Relaxed structures: In3AlAs4

The amount of Si in In3AlAs4 was varied, by putting it in place of one As atom (site 2 of 4) in cells of 32 and 8 atoms. In each cell the atoms and the lattice relaxed.

In3AlAs4 (R3m), relaxed in SCAN (VASP):
{"group": "R3m", "cell": {"a": 4.231, "c": 41.502}, "sites": [["Al", "3a", 0, 0, 0.6875], ["As", "3a", 0, 0, 0.0036], ["As", "3a", 0, 0, 0.2509], ["As", "3a", 0, 0, 0.4988], ["As", "3a", 0, 0, 0.7466], ["In", "3a", 0, 0, 0.1875], ["In", "3a", 0, 0, 0.4355], ["In", "3a", 0, 0, 0.9397]]}

Si substituting for As (site 2 of 4) in In3AlAs4 (R3m), 6.25% Si, relaxed in PBEsol (VASP):
{"group": "R3m", "cell": {"a": 8.441, "c": 41.675}, "sites": [["Al", "3a", 0, 0, 0.8126], ["Al", "9b", 0.0005, 0.5002, 0.8124], ["As", "3a", 0, 0, 0.0019], ["As", "3a", 0, 0, 0.2493], ["As", "3a", 0, 0, 0.4963], ["As", "9b", 0.0011, 0.5006, 0.0015], ["As", "9b", 0.1668, 0.3337, 0.5825], ["As", "9b", 0.167, 0.3341, 0.8299], ["As", "9b", 0.1684, 0.3369, 0.0866], ["In", "3a", 0, 0, 0.0652], ["In", "3a", 0, 0, 0.312], ["In", "3a", 0, 0, 0.5598], ["In", "9b", 0.1667, 0.3334, 0.6456], ["In", "9b", 0.167, 0.3341, 0.8932], ["In", "9b", 0.1719, 0.3438, 0.3978], ["Si", "3a", 0, 0, 0.7546]]}

Si substituting for As (site 2 of 4) in In3AlAs4 (R3m), 6.25% Si, relaxed in PBE (CP2K):
{"group": "R3m", "cell": {"a": 8.586, "c": 42.42}, "sites": [["Al", "3a", 0, 0, 0.8122], ["Al", "9b", 0.0006, 0.5003, 0.8123], ["As", "3a", 0, 0, 0.0019], ["As", "3a", 0, 0, 0.2493], ["As", "3a", 0, 0, 0.4962], ["As", "9b", 0.001, 0.5005, 0.0016], ["As", "9b", 0.1668, 0.3337, 0.5824], ["As", "9b", 0.167, 0.3339, 0.8297], ["As", "9b", 0.1684, 0.3367, 0.0869], ["In", "3a", 0, 0, 0.0654], ["In", "3a", 0, 0, 0.312], ["In", "3a", 0, 0, 0.5597], ["In", "9b", 0, 0.5, 0.3122], ["In", "9b", 0.167, 0.334, 0.893], ["In", "9b", 0.1722, 0.3444, 0.398], ["Si", "3a", 0, 0, 0.7548]]}

Si substituting for As (site 2 of 4) in In3AlAs4 (R3m), 25% Si, relaxed in PBEsol (VASP):
8
Lattice="-4.1944 0 0 2.0972 -3.6325 0 0 -2.4217 13.9996" pbc="T T T"
In -2.097 -3.632 2.505
As 0 -2.422 3.467
In 0 -2.422 6.099
As 0 -4.843 7.064
In 0 -4.843 9.698
Si -2.097 -3.632 10.672
Al -2.097 -3.632 13.126
As 0 -2.422 13.868

Si substituting for As (site 2 of 4) in In3AlAs4 (R3m), 25% Si, relaxed in SCAN (VASP):
8
Lattice="-4.1953 0 0 2.0976 -3.6332 0 0 -2.4221 14.0149" pbc="T T T"
In -2.098 -3.633 2.512
As 0 -2.422 3.47
In 0 -2.422 6.104
As 0 -4.844 7.067
In 0 -4.844 9.701
Si -2.098 -3.633 10.689
Al -2.098 -3.633 13.14
As 0 -2.422 13.887

Si substituting for As (site 2 of 4) in In3AlAs4 (R3m), 25% Si, relaxed in PBE (CP2K):
8
Lattice="-4.2656 0 0 2.1328 -3.6942 0 0 -2.4628 14.2365" pbc="T T T"
In -2.133 -3.694 2.539
As 0 -2.463 3.521
In 0 -2.463 6.204
As 0 -4.926 7.19
In 0 -4.926 9.879
Si -2.133 -3.694 10.866
Al -2.133 -3.694 13.337
As 0 -2.463 14.088
